Orthorhombic Ir2NiCuAl4 from first principles

This crystal was built from Co2NiCuAl4 (Amm2; itself made from NiAl by substitution) by replacing Co by Ir.

The geometry is from r2SCAN (500 eV cutoff) under symmetry constraints. Values from the hybrid HSE06, PBEsol and the machine-learned potential PET-OMat-S follow a separate relaxation.

Computing times, on virtual CPUs of a shared AMD EPYC server
Method | k-points | One run
r2SCAN | 10×9×9 | 2.9 min on 1 CPU
PBEsol | 10×9×9 | 1.8 min on 1 CPU
r2SCAN+rVV10 | 10×9×9 | 1.8 min on 1 CPU
HSE06 | 8×7×7 | 3.1 min on 6 CPUs
PET-OMat-S | n/a | under 1 s on 1 CPU
One run is the wall time to compute the 8-atom cell from scratch, at fixed geometry with those k-points, plus any analysis of its bands, orbitals and charges, which differs between methods.

The properties listed below are for a state with no moment on Ni. HSE06 tends to make a metal's bands too wide and its moments too large, so a GGA is often nearer to measurement. The density of states is a broadened average over interpolated bands, and can be 20% or more from the value at the Fermi level itself.

The crystal is orthorhombic (Amm2). Its primitive cell in extended XYZ format, in Å:
8
Lattice="4.2247 0 0 0 2.8775 4.2629 0 -2.8775 4.2629" pbc="T T T"
Al 0 -1.373 6.437
Al 0 1.373 6.437
Al 2.112 1.477 4.22
Al 2.112 -1.477 4.22
Ir 0 0 4.262
Ir 2.112 0 2.12
Ni 2.112 0 6.255
Cu 0 0 0.151

Property | r2SCAN | HSE06 | PBEsol | PET-OMat-S
Formation energy (eV/atom) | −0.747 | −0.814 | −0.688 | −0.693
Volume per atom (Å³) | 12.96 | 12.96 | 12.91 | 13.27
Bulk modulus (GPa) | 198 | n/a | 195 | 178
Density of states at E_F (states/eV per atom) | 0.29 | 0.21 | 0.31 | n/a
Shear modulus (GPa) | 89 | n/a | 84 | 74
Debye temperature from elasticity (K) | 426 | n/a | 414 | 392
Highest phonon at Γ (cm⁻¹) | n/a | n/a | 385 | 373

It has no band gap in r2SCAN. It has none in HSE06 either.

At 0 K, PBEsol finds no imaginary vibration at the zone centre.